Trigonal Sr3OS2 from first principles

The starting structure is a calculated one from the Open Quantum Materials Database.

Method
HSE06: hybrid DFT (VASP), gave the structure
r2SCAN: meta-GGA DFT (VASP), relaxed for itself
SevenNet-0: machine-learned potential, relaxed for itself
MS2: meta-GGA DFT (GPAW), at the HSE06 geometry

Computing times, on virtual CPUs of a shared Intel Xeon server
Method | k-points | One run
HSE06 (VASP) | 5×5×2 | not given
r2SCAN (VASP) | 7×7×3 | not given
MS2 (GPAW) | 7×7×3 | 3.6 min on 2 CPUs
TM (VASP) | 7×7×3 | not given
DD-r2SCANH (VASP) | 4×4×2 | not given
SevenNet-0 | n/a | under 1 s on 1 CPU
One run is the wall time to compute the 6-atom cell from scratch, at fixed geometry with those k-points, plus any analysis of its bands, orbitals and charges, which differs between methods. One run of DD-r2SCANH (VASP) leaves out the run for its permittivity. Semilocal runs correct the energies, forces and stresses of HSE06 (VASP) for a coarse k-mesh, and a single run's time leaves them out.

The formation energy's elemental references include the S8 molecule.

Structure
data_Sr3OS2
_symmetry_space_group_name_H-M 'P-3m1'
_symmetry_Int_Tables_number 164
_cell_length_a 4.049
_cell_length_b 4.049
_cell_length_c 10.038
_cell_angle_alpha 90
_cell_angle_beta 90
_cell_angle_gamma 120
loop_
_atom_site_label
_atom_site_fract_x
_atom_site_fract_y
_atom_site_fract_z
O1 0 0 0.5
S1 0.6667 0.3333 0.1802
Sr1 0 0 0
Sr2 0.3333 0.6667 0.3604

Properties
Property | Method and value
Band gap (eV) | HSE06 gives 3.46, r2SCAN gives 2.84, MS2 gives 2.83
Formation energy (eV/atom) | HSE06 gives −2.369, r2SCAN gives −2.548, SevenNet-0 gives −2.265
Volume per atom (Å³) | HSE06 gives 23.75, r2SCAN gives 23.83, SevenNet-0 gives 24.24
Bulk modulus (GPa) | SevenNet-0 gives 62
Harmonic-mean electron mass (m_e) | r2SCAN gives 0.446
Harmonic-mean hole mass (m_e) | r2SCAN gives 0.63
Shear modulus (GPa) | SevenNet-0 gives 29
Debye temperature from elasticity (K) | SevenNet-0 gives 311
Highest TO phonon at Γ (cm⁻¹) | SevenNet-0 gives 299

In HSE06 the gap is indirect; the valence edge is mainly S p.

Stability
At 0 K, PBEsol in the program Quantum ESPRESSO finds no imaginary vibration at the zone centre.